Relaxed structures: Cu2Se

In Cu2Se, every Cu atom was replaced by Li, Na or Ag. Each began in the structure of Cu2Se, and the atoms and the lattice relaxed within its symmetry.

Cu2Se (Fm-3m), unstable to distortion according to a learned potential, relaxed in r2SCAN (VASP):
{"group": "Fm-3m", "cell": {"a": 5.779}, "sites": [["Cu", "8c", 0.25, 0.25, 0.25], ["Se", "4a", 0, 0, 0]]}

Cu2Se (Fm-3m), unstable to distortion according to a learned potential, relaxed in PBEsol (Quantum ESPRESSO):
{"group": "Fm-3m", "cell": {"a": 5.713}, "sites": [["Cu", "8c", 0.25, 0.25, 0.25], ["Se", "4a", 0, 0, 0]]}

Li2Se (Fm-3m), relaxed in r2SCAN (VASP):
{"group": "Fm-3m", "cell": {"a": 5.974}, "sites": [["Li", "8c", 0.25, 0.25, 0.25], ["Se", "4a", 0, 0, 0]]}

Na2Se (Fm-3m), relaxed in r2SCAN (VASP):
{"group": "Fm-3m", "cell": {"a": 6.778}, "sites": [["Na", "8c", 0.25, 0.25, 0.25], ["Se", "4a", 0, 0, 0]]}

Ag2Se (Fm-3m), unstable to distortion according to a learned potential, relaxed in r2SCAN (VASP):
{"group": "Fm-3m", "cell": {"a": 6.391}, "sites": [["Ag", "8c", 0.25, 0.25, 0.25], ["Se", "4a", 0, 0, 0]]}

Ag2Se (Fm-3m), unstable to distortion according to a learned potential, relaxed in PBEsol (Quantum ESPRESSO):
{"group": "Fm-3m", "cell": {"a": 6.292}, "sites": [["Ag", "8c", 0.25, 0.25, 0.25], ["Se", "4a", 0, 0, 0]]}
